Relaxed structures: In4GaAlN6

A uniaxial stress strained In4GaAlN6 along [100]. Positive strain is tensile. Indices refer to the conventional cell of the ordered crystal (Cm). On the hexagonal axes of the simpler crystal in which Al and In aren't told apart, [100] is of the type <11-20>. The atoms and the rest of the lattice relaxed, so that the only stress is the imposed one.

In4GaAlN6 (Cm), -1.2% uniaxial strain along [100], relaxed in r2SCAN (VASP):
{"group": "Cm", "cell": {"a": 5.837, "b": 10.299, "c": 5.499, "beta": 90.05}, "sites": [["Al", "2a", 0.3388, 0, 0.0112], ["Ga", "2a", 0.1588, 0.5, 0.5101], ["In", "4b", 0.1743, 0.1616, 0.5111], ["In", "4b", 0.3268, 0.337, 0.0123], ["N", "2a", 0.1342, 0.5, 0.153], ["N", "2a", 0.3585, 0, 0.6661], ["N", "4b", 0.1835, 0.1509, 0.1165], ["N", "4b", 0.3203, 0.345, 0.6179]]}

In4GaAlN6 (Cm), -1.2% uniaxial strain along [100], relaxed in PBEsol (Quantum ESPRESSO):
{"group": "Cm", "cell": {"a": 5.815, "b": 10.258, "c": 5.488, "beta": 90.05}, "sites": [["Al", "2a", 0.3387, 0, 0.011], ["Ga", "2a", 0.1593, 0.5, 0.5101], ["In", "4b", 0.1739, 0.1619, 0.5107], ["In", "4b", 0.327, 0.3369, 0.0118], ["N", "2a", 0.1361, 0.5, 0.1529], ["N", "2a", 0.3576, 0, 0.6644], ["N", "4b", 0.1827, 0.1518, 0.1175], ["N", "4b", 0.3206, 0.3446, 0.6188]]}

In4GaAlN6 (Cm), -2.4% uniaxial strain along [100], relaxed in r2SCAN (VASP):
{"group": "Cm", "cell": {"a": 5.766, "b": 10.349, "c": 5.512, "beta": 90.04}, "sites": [["Al", "2a", 0.3384, 0, 0.0111], ["Ga", "2a", 0.1596, 0.5, 0.5099], ["In", "4b", 0.1756, 0.1616, 0.5102], ["In", "4b", 0.3255, 0.3369, 0.0114], ["N", "2a", 0.1357, 0.5, 0.1538], ["N", "2a", 0.3569, 0, 0.667], ["N", "4b", 0.185, 0.151, 0.117], ["N", "4b", 0.3187, 0.3448, 0.6184]]}

In4GaAlN6 (Cm), -2.4% uniaxial strain along [100], relaxed in PBEsol (Quantum ESPRESSO):
{"group": "Cm", "cell": {"a": 5.744, "b": 10.308, "c": 5.501, "beta": 90.05}, "sites": [["Al", "2a", 0.3383, 0, 0.0109], ["Ga", "2a", 0.1598, 0.5, 0.5098], ["In", "4b", 0.1752, 0.1619, 0.5098], ["In", "4b", 0.3258, 0.3368, 0.011], ["N", "2a", 0.1378, 0.5, 0.1538], ["N", "2a", 0.3558, 0, 0.6652], ["N", "4b", 0.1843, 0.1519, 0.118], ["N", "4b", 0.3189, 0.3445, 0.6194]]}

In4GaAlN6 (Cm), -3.6% uniaxial strain along [100], relaxed in r2SCAN (VASP):
{"group": "Cm", "cell": {"a": 5.695, "b": 10.402, "c": 5.524, "beta": 90.04}, "sites": [["Al", "2a", 0.338, 0, 0.0111], ["Ga", "2a", 0.1601, 0.5, 0.5098], ["In", "4b", 0.1769, 0.1616, 0.5094], ["In", "4b", 0.3241, 0.3369, 0.0106], ["N", "2a", 0.1375, 0.5, 0.1547], ["N", "2a", 0.3551, 0, 0.6678], ["N", "4b", 0.1867, 0.1511, 0.1174], ["N", "4b", 0.3168, 0.3447, 0.6189]]}

In4GaAlN6 (Cm), -3.6% uniaxial strain along [100], relaxed in PBEsol (Quantum ESPRESSO):
{"group": "Cm", "cell": {"a": 5.673, "b": 10.361, "c": 5.513, "beta": 90.05}, "sites": [["Al", "2a", 0.3379, 0, 0.0108], ["Ga", "2a", 0.1604, 0.5, 0.5097], ["In", "4b", 0.1765, 0.1619, 0.509], ["In", "4b", 0.3244, 0.3368, 0.0101], ["N", "2a", 0.1396, 0.5, 0.1546], ["N", "2a", 0.3539, 0, 0.666], ["N", "4b", 0.1861, 0.152, 0.1185], ["N", "4b", 0.3171, 0.3444, 0.6198]]}

In4GaAlN6 (Cm), -3.6% uniaxial strain along [100], other dimensions held, relaxed in r2SCAN (VASP):
{"group": "Cm", "cell": {"a": 5.695, "b": 10.254, "c": 5.484, "beta": 90.05}, "sites": [["Al", "2a", 0.3381, 0, 0.011], ["Ga", "2a", 0.1599, 0.5, 0.5096], ["In", "4b", 0.1764, 0.1615, 0.5093], ["In", "4b", 0.3247, 0.337, 0.0106], ["N", "2a", 0.1359, 0.5, 0.1549], ["N", "2a", 0.3568, 0, 0.6681], ["N", "4b", 0.1851, 0.1511, 0.1174], ["N", "4b", 0.3185, 0.3448, 0.6188]]}

In4GaAlN6 (Cm), -3.6% uniaxial strain along [100], other dimensions held, relaxed in PBEsol (Quantum ESPRESSO):
{"group": "Cm", "cell": {"a": 5.673, "b": 10.211, "c": 5.473, "beta": 90.05}, "sites": [["Al", "2a", 0.3379, 0, 0.0108], ["Ga", "2a", 0.1602, 0.5, 0.5095], ["In", "4b", 0.176, 0.1618, 0.5089], ["In", "4b", 0.3249, 0.3369, 0.0101], ["N", "2a", 0.1378, 0.5, 0.1549], ["N", "2a", 0.3558, 0, 0.6664], ["N", "4b", 0.1843, 0.152, 0.1184], ["N", "4b", 0.3189, 0.3444, 0.6198]]}
